Magnetic moments of Nd3Ni4Ge2Si2 (Immm)

The starting structure is that of Tb3Cu4Ge4 (Immm), with Tb replaced by Nd, Cu replaced by Ni, and the Ge on one of its sites replaced by Si.

VASP relaxed the atoms and the lattice in PBE, with PBE PAW potentials (Si, Ni_pv, Ge_d, Nd_3), a 520 eV cutoff, Gaussian smearing of 0.1 eV and 6×6×6 k-points along the computed cell's own vectors. The spins are collinear and spin–orbit coupling is left out, so no moment has an orbital part. An atom's moment is the part within a sphere round it, so the atoms' moments needn't add up to the cell's.

Computing times, on virtual CPUs of a shared server
Method | k-points | Work | Runs | Total CPU time
PBE (VASP) | 6×6×6 | 1 cell of 11 atoms, relaxed | 7 | 7.8 h
A total includes any relaxation, mostly from another method's geometry, and further runs for band edges, spin states, other properties or references, whose cells and meshes can differ.

The 4f electrons of Nd are frozen in the core, as in Nd³⁺, so no computed moment includes theirs. By Hund's rules the free ion has 3.27 μB, from spin and orbit together, and a crystal's field can lower that. The PBE formation energy is against the pure elements, each relaxed by the same method, and has no fitted corrections. In a test on known compounds, such values lay typically 0.05 eV per atom from measured enthalpies, and over 0.18 in one case of ten. It doesn't show whether the crystal is stable against other compounds.

The crystal is orthorhombic (Immm). Its 11-atom cell in JSON:
{"lattice_angstrom": [[-4.2453, 0.0, 0.0], [0.0, 6.6634, 0.0], [2.1226, -3.3317, -6.9094]], "species": ["Si", "Si", "Ni", "Ni", "Ni", "Ni", "Ge", "Ge", "Nd", "Nd", "Nd"], "fractional": [[0.5, 0.8175, 0.0], [0.5, 0.1825, 0.0], [0.3369, 0.5245, 0.6739], [0.6631, 0.4755, 0.3261], [0.3369, 0.1494, 0.6739], [0.6631, 0.8506, 0.3261], [0.2172, 0.7172, 0.4343], [0.7828, 0.2828, 0.5657], [0.1323, 0.1323, 0.2646], [0.8677, 0.8677, 0.7354], [0.0, 0.5, 0.0]]}

Spin moments in μB, without the 4f electrons of Nd, in the same order of atoms:
PBE: 0.00 0.00 0.00 0.00 0.00 0.00 0.00 0.00 0.00 0.00 0.00

Property | Method and value
Net spin moment of the 11-atom cell, without the 4f electrons of Nd | PBE gives 0.00 μB
Formation energy | PBE gives −0.633 eV/atom
Volume | PBE gives 17.77 Å³ per atom

In PBE the state given has no atom with a moment of 0.1 μB or more, and no gap or one of under 0.1 eV. Its spins started with sizes of 1.5 μB on Ni. The crystal was first relaxed from a start with parallel spins, and two other patterns of signs were then tried at that geometry. Both ended with much the same moments as the first. An order that wasn't tried may lie lower. The relaxation kept the symmetry of the atoms and their starting spins. Any distortions of under 0.02 Å were then averaged out.